Relaxed structures: Ni3Cu3Sn2

In Ni3Cu3Sn2, one Cu atom in 12 (next to 2 Cu, 6 Ni and 4 Sn) was replaced by Co or Au. All runs used one cell of 32 atoms, in which the atoms and the lattice relaxed.

Co substituting for Cu (next to 2 Cu, 6 Ni and 4 Sn) in Ni3Cu3Sn2 (Pmmm), 1 in 12, spin-polarized, relaxed in PBEsol:
{"group": "Fmm2", "cell": {"a": 7.608, "b": 15.09, "c": 14.455}, "sites": [["Co", "4a", 0, 0, 0.7486], ["Cu", "4a", 0, 0, 0.003], ["Cu", "4a", 0, 0, 0.2487], ["Cu", "4a", 0, 0, 0.5009], ["Cu", "8b", 0.25, 0.25, 0.3759], ["Cu", "8c", 0, 0.2481, 0.9999], ["Cu", "8c", 0, 0.2485, 0.2494], ["Cu", "8d", 0.2484, 0, 0.3725], ["Ni", "8c", 0, 0.1242, 0.1249], ["Ni", "8c", 0, 0.1263, 0.6271], ["Ni", "16e", 0.2495, 0.1237, 0.9996], ["Ni", "16e", 0.25, 0.1263, 0.7504], ["Sn", "8b", 0.25, 0.25, 0.1238], ["Sn", "8c", 0, 0.1224, 0.8726], ["Sn", "8c", 0, 0.1253, 0.3759], ["Sn", "8d", 0.2456, 0, 0.6276]]}

Au substituting for Cu (next to 2 Cu, 6 Ni and 4 Sn) in Ni3Cu3Sn2 (Pmmm), 1 in 12, relaxed in PBEsol:
{"group": "Fmm2", "cell": {"a": 7.6, "b": 15.073, "c": 14.781}, "sites": [["Au", "4a", 0, 0, 0.7494], ["Cu", "4a", 0, 0, 0.2493], ["Cu", "4a", 0, 0, 0.5021], ["Cu", "4a", 0, 0, 0.9973], ["Cu", "8b", 0.25, 0.25, 0.375], ["Cu", "8c", 0, 0.2483, 0.5022], ["Cu", "8c", 0, 0.2499, 0.2489], ["Cu", "8d", 0.2463, 0, 0.3782], ["Ni", "8c", 0, 0.1256, 0.1243], ["Ni", "8c", 0, 0.1268, 0.6226], ["Ni", "16e", 0.2466, 0.1269, 0.2505], ["Ni", "16e", 0.2487, 0.1258, 0.4994], ["Sn", "8b", 0.25, 0.25, 0.1252], ["Sn", "8c", 0, 0.125, 0.375], ["Sn", "8c", 0, 0.1289, 0.8784], ["Sn", "8d", 0.2422, 0, 0.1214]]}
